Crystal record: CoAgCu (P21/m)

The starting structure is that of Cu (Fm-3m), with 1/3 of the Cu replaced by Ag and 1/3 of the Cu replaced by Co in one ordered arrangement.

Method
VASP relaxed the cell in PBE, with PBE PAW potentials (Co, Cu, Ag), a 500 eV cutoff, Gaussian smearing of 0.1 eV. A copy was also relaxed with the machine-learned potential MACE-MPA-0.

Computing times, on virtual CPUs of a shared server
Method | k-points | One run
PBE (VASP) | 7×13×5 | 2.9 min on 6 CPUs
MACE-MPA-0 | n/a | under 1 s on 1 CPU
One run is the wall time to compute the 6-atom cell from scratch, at fixed geometry with those k-points, plus any analysis of its bands, orbitals and charges, which differs between methods.

The density of states is a broadened average over interpolated bands, and can be 20% or more from the value at the Fermi level itself. Bulk CoAgCu was computed with parallel spins. At its relaxed geometry under PBE, one antiparallel start ends about 185 meV per magnetic atom higher, and no other order was tried.

Structure
The crystal is monoclinic (P21/m). Its primitive cell in JSON:
{"lattice_angstrom": [[4.7478, 0.0, 0.012], [0.0, 2.6917, 0.0], [0.0171, 0.0, 6.4741]], "species": ["Co", "Co", "Cu", "Cu", "Ag", "Ag"], "fractional": [[0.432, 0.75, 0.6418], [0.568, 0.25, 0.3582], [0.0778, 0.75, 0.3467], [0.9222, 0.25, 0.6533], [0.749, 0.75, 0.0038], [0.251, 0.25, 0.9962]]}

Properties
Property | Method and value
Formation energy (eV/atom) | PBE gives 0.269, MACE-MPA-0 gives 0.273
Spin moment per atom (μB) | PBE gives 0.55
Volume per atom (Å³) | PBE gives 13.79, MACE-MPA-0 gives 13.95
Bulk modulus (GPa) | MACE-MPA-0 gives 119
Density of states at E_F (states/eV per atom) | PBE gives 0.83

It has no band gap in PBE, and the states at the Fermi level are mainly Co d.

Stability
At 0 K, MACE-MPA-0 finds no imaginary vibration in a supercell of 48 atoms. In PBE it is unstable against its elements.